Relaxed structures: CrCo2

Films of CrCo2 were cut with (001) or (010) faces. Each has the bulk's composition, and bare surfaces. Indices refer to the conventional cell of the ordered crystal (Cmcm). On the hexagonal axes of the simpler crystal in which Cr and Co aren't told apart, (001) is of the type {0001} and (010) is of the type {10-10}. The in-plane lattice was held at the bulk's, and all atoms relaxed.

The (001) surface of CrCo2 (Cmcm), 9.8 Å film, spin-polarized, relaxed in r2SCAN (doubtful):
15
Lattice="6.5074 -0.0014 0 -0.464 2.4145 0 0 0 20.8339" pbc="T T F"
Cr 4.644 2.144 6.311
Co 0.499 1.348 6.448
Co 2.755 0.529 6.49
Cr 1.382 0.265 8.439
Co 5.578 1.072 8.364
Co 3.26 1.878 8.401
Co 2.782 0.535 10.417
Co 0.461 1.34 10.417
Cr 4.695 2.154 10.417
Cr 1.382 0.265 12.395
Co 3.26 1.878 12.432
Co 5.578 1.072 12.47
Co 2.755 0.529 14.344
Co 0.499 1.348 14.386
Cr 4.644 2.144 14.523

The (010) surface of CrCo2 (Cmcm), 12.8 Å film, spin-polarized, relaxed in r2SCAN (doubtful):
12
Lattice="3.9306 0 0 0 2.4587 0 0 0 24.3365" pbc="T T F"
Co 2.948 1.229 6.356
Cr 0.983 0 7.085
Co 2.948 0 8.497
Co 0.983 1.229 9.284
Cr 2.948 1.229 10.715
Co 0.983 0 11.455
Co 2.948 0 12.881
Cr 0.983 1.229 13.621
Co 2.948 1.229 15.052
Co 0.983 0 15.84
Cr 2.948 0 17.252
Co 0.983 1.229 17.98
